Relaxed structures: HfTaB4

In HfTaB4, every Ta atom was replaced by Ti, Zr or Mo. Each began in the structure of HfTaB4, and the atoms and the lattice relaxed within its symmetry.

HfTaB4 (P6/mmm), relaxed in LDA (ABINIT):
{"group": "P6/mmm", "cell": {"a": 3.079, "c": 6.662}, "sites": [["B", "4h", "1/3", "2/3", 0.2554], ["Hf", "1a", 0, 0, 0], ["Ta", "1b", 0, 0, 0.5]]}

HfTaB4 (P6/mmm), relaxed in TM (VASP):
{"group": "P6/mmm", "cell": {"a": 3.107, "c": 6.721}, "sites": [["B", "4h", "1/3", "2/3", 0.2552], ["Hf", "1a", 0, 0, 0], ["Ta", "1b", 0, 0, 0.5]]}

HfTiB4 (P6/mmm), relaxed in r2SCAN (VASP):
{"group": "P6/mmm", "cell": {"a": 3.083, "c": 6.709}, "sites": [["B", "4h", "1/3", "2/3", 0.262], ["Hf", "1a", 0, 0, 0], ["Ti", "1b", 0, 0, 0.5]]}

HfTiB4 (P6/mmm), relaxed in PBEsol (VASP):
{"group": "P6/mmm", "cell": {"a": 3.075, "c": 6.638}, "sites": [["B", "4h", "1/3", "2/3", 0.2628], ["Hf", "1a", 0, 0, 0], ["Ti", "1b", 0, 0, 0.5]]}

HfTiB4 (P6/mmm), relaxed in LDA (ABINIT):
{"group": "P6/mmm", "cell": {"a": 3.048, "c": 6.583}, "sites": [["B", "4h", "1/3", "2/3", 0.2626], ["Hf", "1a", 0, 0, 0], ["Ti", "1b", 0, 0, 0.5]]}

HfTiB4 (P6/mmm), relaxed in TM (VASP):
{"group": "P6/mmm", "cell": {"a": 3.076, "c": 6.647}, "sites": [["B", "4h", "1/3", "2/3", 0.2621], ["Hf", "1a", 0, 0, 0], ["Ti", "1b", 0, 0, 0.5]]}

HfZrB4 (P6/mmm), relaxed in TM (VASP):
{"group": "P6/mmm", "cell": {"a": 3.143, "c": 6.963}, "sites": [["B", "4h", "1/3", "2/3", 0.246], ["Hf", "1a", 0, 0, 0], ["Zr", "1b", 0, 0, 0.5]]}

HfMoB4 (P6/mmm), relaxed in r2SCAN (VASP):
{"group": "P6/mmm", "cell": {"a": 3.104, "c": 6.663}, "sites": [["B", "4h", "1/3", "2/3", 0.2564], ["Hf", "1a", 0, 0, 0], ["Mo", "1b", 0, 0, 0.5]]}

HfMoB4 (P6/mmm), relaxed in PBEsol (VASP):
{"group": "P6/mmm", "cell": {"a": 3.098, "c": 6.603}, "sites": [["B", "4h", "1/3", "2/3", 0.2569], ["Hf", "1a", 0, 0, 0], ["Mo", "1b", 0, 0, 0.5]]}

HfMoB4 (P6/mmm), relaxed in LDA (ABINIT):
{"group": "P6/mmm", "cell": {"a": 3.072, "c": 6.559}, "sites": [["B", "4h", "1/3", "2/3", 0.2562], ["Hf", "1a", 0, 0, 0], ["Mo", "1b", 0, 0, 0.5]]}

HfMoB4 (P6/mmm), relaxed in TM (VASP):
{"group": "P6/mmm", "cell": {"a": 3.098, "c": 6.616}, "sites": [["B", "4h", "1/3", "2/3", 0.2563], ["Hf", "1a", 0, 0, 0], ["Mo", "1b", 0, 0, 0.5]]}

HfZrB4 (P6/mmm), held on the lattice of HfTaB4, relaxed in r2SCAN (VASP):
{"group": "P6/mmm", "cell": {"a": 3.112, "c": 6.771}, "sites": [["B", "4h", "1/3", "2/3", 0.246], ["Hf", "1a", 0, 0, 0], ["Zr", "1b", 0, 0, 0.5]]}

HfZrB4 (P6/mmm), held on the lattice of HfTaB4, relaxed in PBEsol (VASP):
{"group": "P6/mmm", "cell": {"a": 3.107, "c": 6.718}, "sites": [["B", "4h", "1/3", "2/3", 0.2466], ["Hf", "1a", 0, 0, 0], ["Zr", "1b", 0, 0, 0.5]]}

HfZrB4 (P6/mmm), held on the lattice of HfTaB4, relaxed in LDA (ABINIT):
{"group": "P6/mmm", "cell": {"a": 3.079, "c": 6.662}, "sites": [["B", "4h", "1/3", "2/3", 0.2459], ["Hf", "1a", 0, 0, 0], ["Zr", "1b", 0, 0, 0.5]]}

HfZrB4 (P6/mmm), held on the lattice of HfTaB4, relaxed in TM (VASP):
{"group": "P6/mmm", "cell": {"a": 3.107, "c": 6.72}, "sites": [["B", "4h", "1/3", "2/3", 0.2463], ["Hf", "1a", 0, 0, 0], ["Zr", "1b", 0, 0, 0.5]]}
